Relaxed structures: Zr2TiWN4

Biaxial strain was applied to Zr2TiWN4 in the (100) plane. Positive strain is tensile. Indices refer to the conventional cell of the ordered crystal (C2/m). On the hexagonal axes of the simpler crystal in which Ti and W aren't told apart, (100) is of the type {0001}. The atoms and the rest of the lattice relaxed, so that the only stress is the imposed one.

Zr2TiWN4 (C2/m), relaxed in PBEsol (VASP):
{"group": "C2/m", "cell": {"a": 10.19, "b": 3.119, "c": 5.455, "beta": 100.73}, "sites": [["N", "4i", 0.1174, 0.5, 0.8828], ["N", "4i", 0.1186, 0, 0.3618], ["Ti", "2a", 0, 0, 0], ["W", "2d", 0, 0.5, 0.5], ["Zr", "4i", 0.2429, 0, 0.746]]}

Zr2TiWN4 (C2/m), -0.5% biaxial strain in the (100) plane, relaxed in r2SCAN (VASP):
{"group": "C2/m", "cell": {"a": 10.246, "b": 3.119, "c": 5.532, "beta": 101.33}, "sites": [["N", "4i", 0.1188, 0.5, 0.8894], ["N", "4i", 0.1206, 0, 0.3553], ["Ti", "2a", 0, 0, 0], ["W", "2d", 0, 0.5, 0.5], ["Zr", "4i", 0.237, 0, 0.7414]]}

Zr2TiWN4 (C2/m), -0.5% biaxial strain in the (100) plane, relaxed in PBEsol (VASP):
{"group": "C2/m", "cell": {"a": 10.239, "b": 3.104, "c": 5.428, "beta": 100.65}, "sites": [["N", "4i", 0.1171, 0.5, 0.8825], ["N", "4i", 0.1184, 0, 0.3621], ["Ti", "2a", 0, 0, 0], ["W", "2d", 0, 0.5, 0.5], ["Zr", "4i", 0.2432, 0, 0.7464]]}

Zr2TiWN4 (C2/m), -1% biaxial strain in the (100) plane, relaxed in r2SCAN (VASP):
{"group": "C2/m", "cell": {"a": 10.288, "b": 3.104, "c": 5.504, "beta": 101.21}, "sites": [["N", "4i", 0.1185, 0.5, 0.8889], ["N", "4i", 0.1204, 0, 0.3557], ["Ti", "2a", 0, 0, 0], ["W", "2d", 0, 0.5, 0.5], ["Zr", "4i", 0.2375, 0, 0.7419]]}

Zr2TiWN4 (C2/m), -1% biaxial strain in the (100) plane, relaxed in PBEsol (VASP):
{"group": "C2/m", "cell": {"a": 10.289, "b": 3.088, "c": 5.401, "beta": 100.56}, "sites": [["N", "4i", 0.1168, 0.5, 0.8821], ["N", "4i", 0.1182, 0, 0.3624], ["Ti", "2a", 0, 0, 0], ["W", "2d", 0, 0.5, 0.5], ["Zr", "4i", 0.2435, 0, 0.7468]]}

Zr2TiWN4 (C2/m), -1.5% biaxial strain in the (100) plane, relaxed in r2SCAN (VASP):
{"group": "C2/m", "cell": {"a": 10.333, "b": 3.088, "c": 5.476, "beta": 101.1}, "sites": [["N", "4i", 0.1182, 0.5, 0.8883], ["N", "4i", 0.1202, 0, 0.3563], ["Ti", "2a", 0, 0, 0], ["W", "2d", 0, 0.5, 0.5], ["Zr", "4i", 0.2381, 0, 0.7424]]}

Zr2TiWN4 (C2/m), -1.5% biaxial strain in the (100) plane, relaxed in PBEsol (VASP):
{"group": "C2/m", "cell": {"a": 10.339, "b": 3.073, "c": 5.373, "beta": 100.48}, "sites": [["N", "4i", 0.1166, 0.5, 0.8818], ["N", "4i", 0.118, 0, 0.3626], ["Ti", "2a", 0, 0, 0], ["W", "2d", 0, 0.5, 0.5], ["Zr", "4i", 0.2438, 0, 0.7471]]}

Zr2TiWN4 (C2/m), -1.5% biaxial strain in the (100) plane, other dimensions held, relaxed in r2SCAN (VASP):
{"group": "C2/m", "cell": {"a": 10.199, "b": 3.088, "c": 5.476, "beta": 101.3}, "sites": [["N", "4i", 0.1183, 0.5, 0.8892], ["N", "4i", 0.1203, 0, 0.3554], ["Ti", "2a", 0, 0, 0], ["W", "2d", 0, 0.5, 0.5], ["Zr", "4i", 0.2378, 0, 0.742]]}

Zr2TiWN4 (C2/m), -1.5% biaxial strain in the (100) plane, other dimensions held, relaxed in PBEsol (VASP):
{"group": "C2/m", "cell": {"a": 10.185, "b": 3.073, "c": 5.373, "beta": 100.58}, "sites": [["N", "4i", 0.1167, 0.5, 0.8826], ["N", "4i", 0.1183, 0, 0.3618], ["Ti", "2a", 0, 0, 0], ["W", "2d", 0, 0.5, 0.5], ["Zr", "4i", 0.2435, 0, 0.7467]]}
